Relaxed structures: SnGe2Si2

In SnGe2Si2, every Sn atom was replaced by C or Pb. Each began in the structure of SnGe2Si2, and the atoms and the lattice relaxed within its symmetry.

SnGe2Si2 (Imm2), relaxed in r2SCAN-L (VASP):
{"group": "Imm2", "cell": {"a": 4.062, "b": 4.066, "c": 28.921}, "sites": [["Ge", "2a", 0, 0, 0.2484], ["Ge", "2a", 0, 0, 0.6507], ["Ge", "2b", 0, 0.5, 0.1996], ["Ge", "2b", 0, 0.5, 0.4052], ["Si", "2a", 0, 0, 0.0403], ["Si", "2a", 0, 0, 0.4518], ["Si", "2a", 0, 0, 0.8586], ["Si", "2b", 0, 0.5, 0.9962], ["Sn", "2b", 0, 0.5, 0.5945], ["Sn", "2b", 0, 0.5, 0.8047]]}

SnGe2Si2 (Imm2), relaxed in HISS (our DFT code):
{"group": "Imm2", "cell": {"a": 4.039, "b": 4.042, "c": 28.748}, "sites": [["Ge", "2a", 0, 0, 0.1997], ["Ge", "2a", 0, 0, 0.4044], ["Ge", "2b", 0, 0.5, 0.248], ["Ge", "2b", 0, 0.5, 0.6513], ["Si", "2a", 0, 0, 0.9966], ["Si", "2b", 0, 0.5, 0.0414], ["Si", "2b", 0, 0.5, 0.4514], ["Si", "2b", 0, 0.5, 0.8577], ["Sn", "2a", 0, 0, 0.5956], ["Sn", "2a", 0, 0, 0.8038]]}

CGe2Si2 (Imm2), relaxed in r2SCAN (our DFT code):
{"group": "Imm2", "cell": {"a": 3.599, "b": 3.608, "c": 25.925}, "sites": [["C", "2a", 0, 0, 0.1986], ["C", "2a", 0, 0, 0.4019], ["Ge", "2a", 0, 0, 0.605], ["Ge", "2a", 0, 0, 0.8004], ["Ge", "2b", 0, 0.5, 0.2415], ["Ge", "2b", 0, 0.5, 0.8591], ["Si", "2a", 0, 0, 0.9943], ["Si", "2b", 0, 0.5, 0.0486], ["Si", "2b", 0, 0.5, 0.4392], ["Si", "2b", 0, 0.5, 0.6614]]}

CGe2Si2 (Imm2), relaxed in PBEsol (our DFT code):
{"group": "Imm2", "cell": {"a": 3.589, "b": 3.594, "c": 25.92}, "sites": [["C", "2a", 0, 0, 0.1986], ["C", "2a", 0, 0, 0.4019], ["Ge", "2a", 0, 0, 0.6051], ["Ge", "2a", 0, 0, 0.8004], ["Ge", "2b", 0, 0.5, 0.241], ["Ge", "2b", 0, 0.5, 0.8597], ["Si", "2a", 0, 0, 0.994], ["Si", "2b", 0, 0.5, 0.0485], ["Si", "2b", 0, 0.5, 0.4386], ["Si", "2b", 0, 0.5, 0.6622]]}

CGe2Si2 (Imm2), relaxed in r2SCAN+SOC (our DFT code):
{"group": "Imm2", "cell": {"a": 3.6, "b": 3.607, "c": 25.924}, "sites": [["C", "2b", 0, 0.5, 0.1986], ["C", "2b", 0, 0.5, 0.4019], ["Ge", "2a", 0, 0, 0.2415], ["Ge", "2a", 0, 0, 0.8591], ["Ge", "2b", 0, 0.5, 0.605], ["Ge", "2b", 0, 0.5, 0.8004], ["Si", "2a", 0, 0, 0.0486], ["Si", "2a", 0, 0, 0.4392], ["Si", "2a", 0, 0, 0.6614], ["Si", "2b", 0, 0.5, 0.9943]]}

CGe2Si2 (Imm2), relaxed in HSE06 (our DFT code):
{"group": "Imm2", "cell": {"a": 3.594, "b": 3.599, "c": 25.939}, "sites": [["C", "2b", 0, 0.5, 0.1988], ["C", "2b", 0, 0.5, 0.4018], ["Ge", "2a", 0, 0, 0.2413], ["Ge", "2a", 0, 0, 0.8595], ["Ge", "2b", 0, 0.5, 0.605], ["Ge", "2b", 0, 0.5, 0.8004], ["Si", "2a", 0, 0, 0.0485], ["Si", "2a", 0, 0, 0.439], ["Si", "2a", 0, 0, 0.6617], ["Si", "2b", 0, 0.5, 0.9941]]}

CGe2Si2 (Imm2), relaxed in LDA (CP2K):
{"group": "Imm2", "cell": {"a": 3.55, "b": 3.554, "c": 25.64}, "sites": [["C", "2a", 0, 0, 0.1991], ["C", "2a", 0, 0, 0.4013], ["Ge", "2a", 0, 0, 0.6052], ["Ge", "2a", 0, 0, 0.8003], ["Ge", "2b", 0, 0.5, 0.2417], ["Ge", "2b", 0, 0.5, 0.8589], ["Si", "2a", 0, 0, 0.9941], ["Si", "2b", 0, 0.5, 0.0487], ["Si", "2b", 0, 0.5, 0.4385], ["Si", "2b", 0, 0.5, 0.6621]]}

PbGe2Si2 (Imm2), relaxed in PBEsol (our DFT code):
{"group": "Imm2", "cell": {"a": 4.092, "b": 4.097, "c": 29.369}, "sites": [["Ge", "2a", 0, 0, 0.247], ["Ge", "2a", 0, 0, 0.6522], ["Ge", "2b", 0, 0.5, 0.1996], ["Ge", "2b", 0, 0.5, 0.4061], ["Pb", "2b", 0, 0.5, 0.5941], ["Pb", "2b", 0, 0.5, 0.8051], ["Si", "2a", 0, 0, 0.038], ["Si", "2a", 0, 0, 0.4518], ["Si", "2a", 0, 0, 0.8609], ["Si", "2b", 0, 0.5, 0.9952]]}

PbGe2Si2 (Imm2), relaxed in r2SCAN+SOC (our DFT code):
{"group": "Imm2", "cell": {"a": 4.095, "b": 4.097, "c": 29.381}, "sites": [["Ge", "2a", 0, 0, 0.1996], ["Ge", "2a", 0, 0, 0.4057], ["Ge", "2b", 0, 0.5, 0.247], ["Ge", "2b", 0, 0.5, 0.6523], ["Pb", "2a", 0, 0, 0.5945], ["Pb", "2a", 0, 0, 0.8048], ["Si", "2a", 0, 0, 0.9955], ["Si", "2b", 0, 0.5, 0.0387], ["Si", "2b", 0, 0.5, 0.4516], ["Si", "2b", 0, 0.5, 0.8603]]}

PbGe2Si2 (Imm2), relaxed in r2SCAN-L (VASP):
{"group": "Imm2", "cell": {"a": 4.102, "b": 4.107, "c": 29.574}, "sites": [["Ge", "2a", 0, 0, 0.247], ["Ge", "2a", 0, 0, 0.6522], ["Ge", "2b", 0, 0.5, 0.1996], ["Ge", "2b", 0, 0.5, 0.4062], ["Pb", "2b", 0, 0.5, 0.5939], ["Pb", "2b", 0, 0.5, 0.8053], ["Si", "2a", 0, 0, 0.0377], ["Si", "2a", 0, 0, 0.4518], ["Si", "2a", 0, 0, 0.8611], ["Si", "2b", 0, 0.5, 0.9951]]}

PbGe2Si2 (Imm2), relaxed in HISS (our DFT code):
{"group": "Imm2", "cell": {"a": 4.072, "b": 4.077, "c": 29.156}, "sites": [["Ge", "2a", 0, 0, 0.1997], ["Ge", "2a", 0, 0, 0.4054], ["Ge", "2b", 0, 0.5, 0.247], ["Ge", "2b", 0, 0.5, 0.6522], ["Pb", "2a", 0, 0, 0.595], ["Pb", "2a", 0, 0, 0.8044], ["Si", "2a", 0, 0, 0.9957], ["Si", "2b", 0, 0.5, 0.0394], ["Si", "2b", 0, 0.5, 0.4515], ["Si", "2b", 0, 0.5, 0.8597]]}

PbGe2Si2 (Imm2), relaxed in HSE06 (our DFT code):
{"group": "Imm2", "cell": {"a": 4.098, "b": 4.101, "c": 29.369}, "sites": [["Ge", "2a", 0, 0, 0.2471], ["Ge", "2a", 0, 0, 0.6521], ["Ge", "2b", 0, 0.5, 0.1996], ["Ge", "2b", 0, 0.5, 0.4056], ["Pb", "2b", 0, 0.5, 0.5946], ["Pb", "2b", 0, 0.5, 0.8047], ["Si", "2a", 0, 0, 0.0389], ["Si", "2a", 0, 0, 0.4516], ["Si", "2a", 0, 0, 0.8601], ["Si", "2b", 0, 0.5, 0.9955]]}

PbGe2Si2 (Imm2), relaxed in LDA (CP2K):
{"group": "Imm2", "cell": {"a": 4.038, "b": 4.04, "c": 28.747}, "sites": [["Ge", "2a", 0, 0, 0.2473], ["Ge", "2a", 0, 0, 0.652], ["Ge", "2b", 0, 0.5, 0.1997], ["Ge", "2b", 0, 0.5, 0.4052], ["Pb", "2b", 0, 0.5, 0.5951], ["Pb", "2b", 0, 0.5, 0.8042], ["Si", "2a", 0, 0, 0.0397], ["Si", "2a", 0, 0, 0.4516], ["Si", "2a", 0, 0, 0.8594], ["Si", "2b", 0, 0.5, 0.9958]]}

PbGe2Si2 (Imm2), held on the lattice of SnGe2Si2, relaxed in r2SCAN (our DFT code):
{"group": "Imm2", "cell": {"a": 4.062, "b": 4.066, "c": 28.916}, "sites": [["Ge", "2a", 0, 0, 0.2468], ["Ge", "2a", 0, 0, 0.6524], ["Ge", "2b", 0, 0.5, 0.1996], ["Ge", "2b", 0, 0.5, 0.4058], ["Pb", "2b", 0, 0.5, 0.5945], ["Pb", "2b", 0, 0.5, 0.8048], ["Si", "2a", 0, 0, 0.0384], ["Si", "2a", 0, 0, 0.4516], ["Si", "2a", 0, 0, 0.8606], ["Si", "2b", 0, 0.5, 0.9953]]}

PbGe2Si2 (Imm2), held on the lattice of SnGe2Si2, relaxed in PBEsol (our DFT code):
{"group": "Imm2", "cell": {"a": 4.057, "b": 4.059, "c": 28.825}, "sites": [["Ge", "2a", 0, 0, 0.2469], ["Ge", "2a", 0, 0, 0.6522], ["Ge", "2b", 0, 0.5, 0.1996], ["Ge", "2b", 0, 0.5, 0.4062], ["Pb", "2b", 0, 0.5, 0.5941], ["Pb", "2b", 0, 0.5, 0.8051], ["Si", "2a", 0, 0, 0.0379], ["Si", "2a", 0, 0, 0.4518], ["Si", "2a", 0, 0, 0.861], ["Si", "2b", 0, 0.5, 0.9951]]}

PbGe2Si2 (Imm2), held on the lattice of SnGe2Si2, relaxed in r2SCAN+SOC (our DFT code):
{"group": "Imm2", "cell": {"a": 4.061, "b": 4.065, "c": 28.915}, "sites": [["Ge", "2a", 0, 0, 0.1996], ["Ge", "2a", 0, 0, 0.4057], ["Ge", "2b", 0, 0.5, 0.2469], ["Ge", "2b", 0, 0.5, 0.6523], ["Pb", "2a", 0, 0, 0.5945], ["Pb", "2a", 0, 0, 0.8048], ["Si", "2a", 0, 0, 0.9954], ["Si", "2b", 0, 0.5, 0.0386], ["Si", "2b", 0, 0.5, 0.4516], ["Si", "2b", 0, 0.5, 0.8604]]}

PbGe2Si2 (Imm2), held on the lattice of SnGe2Si2, relaxed in HSE06 (our DFT code):
{"group": "Imm2", "cell": {"a": 4.063, "b": 4.065, "c": 28.913}, "sites": [["Ge", "2a", 0, 0, 0.247], ["Ge", "2a", 0, 0, 0.6522], ["Ge", "2b", 0, 0.5, 0.1996], ["Ge", "2b", 0, 0.5, 0.4057], ["Pb", "2b", 0, 0.5, 0.5946], ["Pb", "2b", 0, 0.5, 0.8047], ["Si", "2a", 0, 0, 0.0388], ["Si", "2a", 0, 0, 0.4517], ["Si", "2a", 0, 0, 0.8602], ["Si", "2b", 0, 0.5, 0.9955]]}

PbGe2Si2 (Imm2), held on the lattice of SnGe2Si2, relaxed in LDA (CP2K):
{"group": "Imm2", "cell": {"a": 4.009, "b": 4.011, "c": 28.43}, "sites": [["Ge", "2a", 0, 0, 0.1996], ["Ge", "2a", 0, 0, 0.4053], ["Ge", "2b", 0, 0.5, 0.2472], ["Ge", "2b", 0, 0.5, 0.6521], ["Pb", "2a", 0, 0, 0.5951], ["Pb", "2a", 0, 0, 0.8042], ["Si", "2a", 0, 0, 0.9958], ["Si", "2b", 0, 0.5, 0.0397], ["Si", "2b", 0, 0.5, 0.4516], ["Si", "2b", 0, 0.5, 0.8594]]}
